Relaxed structures: HfNiSn

In HfNiSn, a fraction x of the Sn atoms was replaced by Ge. Every composition used one cell of 12 atoms with 4 of these sites, and the atoms and the lattice relaxed.

Hf2Ni2SnGe (P-4m2), relaxed in PBEsol (VASP):
{"group": "P-4m2", "cell": {"a": 4.181, "c": 5.916}, "sites": [["Ge", "1d", 0, 0, 0.5], ["Hf", "1a", 0, 0, 0], ["Hf", "1c", 0.5, 0.5, 0.5], ["Ni", "2g", 0, 0.5, 0.2594], ["Sn", "1b", 0.5, 0.5, 0]]}

Hf2Ni2SnGe (P-4m2), relaxed in LDA (GPAW):
{"group": "P-4m2", "cell": {"a": 4.144, "c": 5.863}, "sites": [["Ge", "1d", 0, 0, 0.5], ["Hf", "1a", 0, 0, 0], ["Hf", "1c", 0.5, 0.5, 0.5], ["Ni", "2g", 0, 0.5, 0.2592], ["Sn", "1b", 0.5, 0.5, 0]]}

HfNiGe (F-43m), relaxed in LDA (GPAW):
{"group": "F-43m", "cell": {"a": 5.737}, "sites": [["Ge", "4b", 0, 0, 0.5], ["Hf", "4a", 0, 0, 0], ["Ni", "4d", 0.25, 0.25, 0.75]]}
